Relaxed structures: CoNi3Si8

A uniaxial stress strained CoNi3Si8 along [110]. Positive strain is tensile. The atoms and the rest of the lattice relaxed, so that the only stress is the imposed one.

CoNi3Si8 (Pm-3m), relaxed in r2SCAN (our DFT code):
{"group": "Pm-3m", "cell": {"a": 5.352}, "sites": [["Co", "1a", 0, 0, 0], ["Ni", "3c", 0, 0.5, 0.5], ["Si", "8g", 0.2481, 0.2481, 0.2481]]}

CoNi3Si8 (Pm-3m), relaxed in LDA (VASP):
{"group": "Pm-3m", "cell": {"a": 5.328}, "sites": [["Co", "1a", 0, 0, 0], ["Ni", "3c", 0, 0.5, 0.5], ["Si", "8g", 0.2482, 0.2482, 0.2482]]}

CoNi3Si8 (Pm-3m), relaxed in BEEF-vdW (VASP):
{"group": "Pm-3m", "cell": {"a": 5.409}, "sites": [["Co", "1a", 0, 0, 0], ["Ni", "3c", 0, 0.5, 0.5], ["Si", "8g", 0.248, 0.248, 0.248]]}

CoNi3Si8 (Pm-3m), -0.75% uniaxial strain along [110], relaxed in r2SCAN (our DFT code):
{"group": "Cmmm", "cell": {"a": 7.511, "b": 7.562, "c": 5.38}, "sites": [["Co", "2a", 0, 0, 0], ["Ni", "2b", 0, 0.5, 0], ["Ni", "4f", 0.25, 0.25, 0.5], ["Si", "8n", 0, 0.2481, 0.2471], ["Si", "8o", 0.2481, 0, 0.2489]]}

CoNi3Si8 (Pm-3m), -0.75% uniaxial strain along [110], relaxed in PBEsol (our DFT code):
{"group": "Cmmm", "cell": {"a": 7.517, "b": 7.574, "c": 5.378}, "sites": [["Co", "2a", 0, 0, 0], ["Ni", "2b", 0, 0.5, 0], ["Ni", "4f", 0.25, 0.25, 0.5], ["Si", "8n", 0, 0.2481, 0.2472], ["Si", "8o", 0.2482, 0, 0.2489]]}

CoNi3Si8 (Pm-3m), -0.75% uniaxial strain along [110], relaxed in LDA (VASP):
{"group": "Cmmm", "cell": {"a": 7.478, "b": 7.535, "c": 5.35}, "sites": [["Co", "2a", 0, 0, 0], ["Ni", "2b", 0, 0.5, 0], ["Ni", "4f", 0.25, 0.25, 0.5], ["Si", "8n", 0, 0.2482, 0.2473], ["Si", "8o", 0.2482, 0, 0.249]]}

CoNi3Si8 (Pm-3m), -0.75% uniaxial strain along [110], relaxed in BEEF-vdW (VASP):
{"group": "Cmmm", "cell": {"a": 7.592, "b": 7.651, "c": 5.431}, "sites": [["Co", "2a", 0, 0, 0], ["Ni", "2b", 0, 0.5, 0], ["Ni", "4f", 0.25, 0.25, 0.5], ["Si", "8n", 0, 0.248, 0.247], ["Si", "8o", 0.2481, 0, 0.2489]]}

CoNi3Si8 (Pm-3m), -1.5% uniaxial strain along [110], relaxed in r2SCAN (our DFT code):
{"group": "Cmmm", "cell": {"a": 7.455, "b": 7.557, "c": 5.407}, "sites": [["Co", "2a", 0, 0, 0], ["Ni", "2b", 0, 0.5, 0], ["Ni", "4f", 0.25, 0.25, 0.5], ["Si", "8n", 0, 0.2482, 0.2461], ["Si", "8o", 0.2482, 0, 0.2497]]}

CoNi3Si8 (Pm-3m), -1.5% uniaxial strain along [110], relaxed in PBEsol (our DFT code):
{"group": "Cmmm", "cell": {"a": 7.46, "b": 7.572, "c": 5.403}, "sites": [["Co", "2a", 0, 0, 0], ["Ni", "2b", 0, 0.5, 0], ["Ni", "4f", 0.25, 0.25, 0.5], ["Si", "8n", 0, 0.2482, 0.2462], ["Si", "8o", 0.2482, 0, 0.2498]]}

CoNi3Si8 (Pm-3m), -1.5% uniaxial strain along [110], relaxed in LDA (VASP):
{"group": "Cmmm", "cell": {"a": 7.421, "b": 7.534, "c": 5.373}, "sites": [["Co", "2a", 0, 0, 0], ["Ni", "2b", 0, 0.5, 0], ["Ni", "4f", 0.25, 0.25, 0.5], ["Si", "8n", 0, 0.2482, 0.2463], ["Si", "8o", 0.2483, 0, 0.2499]]}

CoNi3Si8 (Pm-3m), -1.5% uniaxial strain along [110], relaxed in BEEF-vdW (VASP):
{"group": "Cmmm", "cell": {"a": 7.534, "b": 7.651, "c": 5.456}, "sites": [["Co", "2a", 0, 0, 0], ["Ni", "2b", 0, 0.5, 0], ["Ni", "4f", 0.25, 0.25, 0.5], ["Si", "8n", 0, 0.2481, 0.2459], ["Si", "8o", 0.2481, 0, 0.2499]]}

CoNi3Si8 (Pm-3m), -2.25% uniaxial strain along [110], relaxed in r2SCAN (our DFT code):
{"group": "Cmmm", "cell": {"a": 7.398, "b": 7.554, "c": 5.433}, "sites": [["Co", "2a", 0, 0, 0], ["Ni", "2b", 0, 0.5, 0], ["Ni", "4f", 0.25, 0.25, 0.5], ["Si", "8n", 0, 0.2482, 0.245], ["Si", "8o", 0.2482, 0, 0.2506]]}

CoNi3Si8 (Pm-3m), -2.25% uniaxial strain along [110], relaxed in PBEsol (our DFT code):
{"group": "Cmmm", "cell": {"a": 7.403, "b": 7.572, "c": 5.427}, "sites": [["Co", "2a", 0, 0, 0], ["Ni", "2b", 0, 0.5, 0], ["Ni", "4f", 0.25, 0.25, 0.5], ["Si", "8n", 0, 0.2482, 0.2451], ["Si", "8o", 0.2482, 0, 0.2508]]}

CoNi3Si8 (Pm-3m), -2.25% uniaxial strain along [110], relaxed in LDA (VASP):
{"group": "Cmmm", "cell": {"a": 7.365, "b": 7.534, "c": 5.398}, "sites": [["Co", "2a", 0, 0, 0], ["Ni", "2b", 0, 0.5, 0], ["Ni", "4f", 0.25, 0.25, 0.5], ["Si", "8n", 0, 0.2483, 0.2452], ["Si", "8o", 0.2483, 0, 0.2509]]}

CoNi3Si8 (Pm-3m), -2.25% uniaxial strain along [110], relaxed in BEEF-vdW (VASP):
{"group": "Cmmm", "cell": {"a": 7.477, "b": 7.648, "c": 5.484}, "sites": [["Co", "2a", 0, 0, 0], ["Ni", "2b", 0, 0.5, 0], ["Ni", "4f", 0.25, 0.25, 0.5], ["Si", "8n", 0, 0.2481, 0.2448], ["Si", "8o", 0.2482, 0, 0.2509]]}

CoNi3Si8 (Pm-3m), -2.25% uniaxial strain along [110], other dimensions held, relaxed in r2SCAN (our DFT code):
{"group": "Cmmm", "cell": {"a": 7.398, "b": 7.568, "c": 5.351}, "sites": [["Co", "2a", 0, 0, 0], ["Ni", "2b", 0, 0.5, 0], ["Ni", "4f", 0.25, 0.25, 0.5], ["Si", "8n", 0, 0.2481, 0.2451], ["Si", "8o", 0.2482, 0, 0.251]]}

CoNi3Si8 (Pm-3m), -2.25% uniaxial strain along [110], other dimensions held, relaxed in PBEsol (our DFT code):
{"group": "Cmmm", "cell": {"a": 7.403, "b": 7.574, "c": 5.355}, "sites": [["Co", "2a", 0, 0, 0], ["Ni", "2b", 0, 0.5, 0], ["Ni", "4f", 0.25, 0.25, 0.5], ["Si", "8n", 0, 0.2482, 0.2453], ["Si", "8o", 0.2482, 0, 0.2509]]}

CoNi3Si8 (Pm-3m), -2.25% uniaxial strain along [110], other dimensions held, relaxed in LDA (VASP):
{"group": "Cmmm", "cell": {"a": 7.365, "b": 7.534, "c": 5.328}, "sites": [["Co", "2a", 0, 0, 0], ["Ni", "2b", 0, 0.5, 0], ["Ni", "4f", 0.25, 0.25, 0.5], ["Si", "8n", 0, 0.2483, 0.2454], ["Si", "8o", 0.2483, 0, 0.251]]}

CoNi3Si8 (Pm-3m), -2.25% uniaxial strain along [110], other dimensions held, relaxed in BEEF-vdW (VASP):
{"group": "Cmmm", "cell": {"a": 7.477, "b": 7.649, "c": 5.409}, "sites": [["Co", "2a", 0, 0, 0], ["Ni", "2b", 0, 0.5, 0], ["Ni", "4f", 0.25, 0.25, 0.5], ["Si", "8n", 0, 0.2481, 0.2451], ["Si", "8o", 0.2482, 0, 0.251]]}
